Relaxed structures: Bi2OS2

In Bi2OS2, every Bi atom was replaced by As or La. Each began in the structure of Bi2OS2, and the atoms and the lattice relaxed within its symmetry.

Bi2OS2 (P4/nmm), relaxed in optB88-vdW (VASP):
{"group": "P4/nmm", "origin": 2, "cell": {"a": 3.984, "c": 14.059}, "sites": [["Bi", "2c", 0.25, 0.25, 0.3676], ["Bi", "2c", 0.25, 0.25, 0.9096], ["O", "2a", 0.25, 0.75, 0], ["S", "2c", 0.25, 0.25, 0.1874], ["S", "2c", 0.25, 0.25, 0.6046]]}

La2OS2 (P4/nmm), unstable to distortion according to a learned potential, relaxed in optB88-vdW (VASP):
{"group": "P4/nmm", "origin": 2, "cell": {"a": 4.102, "c": 14.344}, "sites": [["La", "2c", 0.25, 0.25, 0.3733], ["La", "2c", 0.25, 0.25, 0.9148], ["O", "2a", 0.25, 0.75, 0], ["S", "2c", 0.25, 0.25, 0.191], ["S", "2c", 0.25, 0.25, 0.5915]]}

La2OS2 (P4/nmm), unstable to distortion according to a learned potential, relaxed in LDA (CP2K):
{"group": "P4/nmm", "origin": 2, "cell": {"a": 4.033, "c": 14.139}, "sites": [["La", "2c", 0.25, 0.25, 0.3729], ["La", "2c", 0.25, 0.25, 0.9137], ["O", "2a", 0.25, 0.75, 0], ["S", "2c", 0.25, 0.25, 0.1888], ["S", "2c", 0.25, 0.25, 0.5907]]}
